Relaxed structures: La2Ni4InGa3

One point defect at a time was put into La2Ni4InGa3: Ga-on-Ni antisite (site 2 of 3); Ni-on-Ga antisite (4-fold site). The perfect cell has 30 atoms. Its lattice was held, and the atoms relaxed.

A neutral Ga-on-Ni antisite (site 2 of 3) in La2Ni4InGa3 (P-4m2), 30-atom cell, relaxed in r2SCAN:
{"group": "C222", "cell": {"a": 6.095, "b": 18.286, "c": 9.741}, "sites": [["Ga", "2b", 0, 0.5, 0], ["Ga", "2d", 0, 0, 0.5], ["Ga", "4h", 0, 0.3319, 0.5], ["Ga", "4k", 0.25, 0.25, 0.8919], ["Ga", "8l", 0.2437, 0.0836, 0.1257], ["In", "2c", 0, 0.5, 0.5], ["In", "4h", 0, 0.1705, 0.5], ["La", "4k", 0.25, 0.25, 0.233], ["La", "8l", 0.2498, 0.085, 0.7604], ["Ni", "2a", 0, 0, 0], ["Ni", "4g", 0, 0.1622, 0], ["Ni", "4g", 0, 0.3348, 0], ["Ni", "4k", 0.25, 0.25, 0.6475], ["Ni", "8l", 0.2475, 0.085, 0.3669]]}

A neutral Ga-on-Ni antisite (site 2 of 3) in La2Ni4InGa3 (P-4m2), 30-atom cell, relaxed in PBEsol:
{"group": "C222", "cell": {"a": 6.04, "b": 18.121, "c": 9.668}, "sites": [["Ga", "2b", 0, 0.5, 0], ["Ga", "2d", 0, 0, 0.5], ["Ga", "4h", 0, 0.3315, 0.5], ["Ga", "4k", 0.25, 0.25, 0.8934], ["Ga", "8l", 0.2429, 0.0831, 0.1275], ["In", "2c", 0, 0.5, 0.5], ["In", "4h", 0, 0.1711, 0.5], ["La", "4k", 0.25, 0.25, 0.2319], ["La", "8l", 0.2498, 0.0856, 0.7604], ["Ni", "2a", 0, 0, 0], ["Ni", "4g", 0, 0.1614, 0], ["Ni", "4g", 0, 0.3366, 0], ["Ni", "4k", 0.25, 0.25, 0.6493], ["Ni", "8l", 0.2476, 0.0853, 0.3679]]}

A neutral Ni-on-Ga antisite (4-fold site) in La2Ni4InGa3 (P-4m2), 30-atom cell, relaxed in r2SCAN:
{"group": "C222", "cell": {"a": 6.095, "b": 18.286, "c": 9.741}, "sites": [["Ga", "4h", 0, 0.3354, 0.5], ["Ga", "4k", 0.25, 0.25, 0.8775], ["Ga", "8l", 0.2486, 0.4143, 0.1082], ["In", "2c", 0, 0.5, 0.5], ["In", "4h", 0, 0.1587, 0.5], ["La", "4k", 0.25, 0.25, 0.241], ["La", "8l", 0.249, 0.0807, 0.7646], ["Ni", "2a", 0, 0, 0], ["Ni", "2b", 0, 0.5, 0], ["Ni", "2d", 0, 0, 0.5], ["Ni", "4g", 0, 0.1707, 0], ["Ni", "4g", 0, 0.3283, 0], ["Ni", "4k", 0.25, 0.25, 0.6299], ["Ni", "8l", 0.2486, 0.4193, 0.3529]]}

A neutral Ni-on-Ga antisite (4-fold site) in La2Ni4InGa3 (P-4m2), 30-atom cell, relaxed in PBEsol:
{"group": "C222", "cell": {"a": 6.04, "b": 18.121, "c": 9.668}, "sites": [["Ga", "4h", 0, 0.3364, 0.5], ["Ga", "4k", 0.25, 0.25, 0.8714], ["Ga", "8l", 0.2481, 0.4131, 0.107], ["In", "2c", 0, 0.5, 0.5], ["In", "4h", 0, 0.1571, 0.5], ["La", "4k", 0.25, 0.25, 0.243], ["La", "8l", 0.2483, 0.0799, 0.7658], ["Ni", "2a", 0, 0, 0], ["Ni", "2b", 0, 0.5, 0], ["Ni", "2d", 0, 0, 0.5], ["Ni", "4g", 0, 0.1729, 0], ["Ni", "4g", 0, 0.326, 0], ["Ni", "4k", 0.25, 0.25, 0.6255], ["Ni", "8l", 0.2481, 0.42, 0.3509]]}
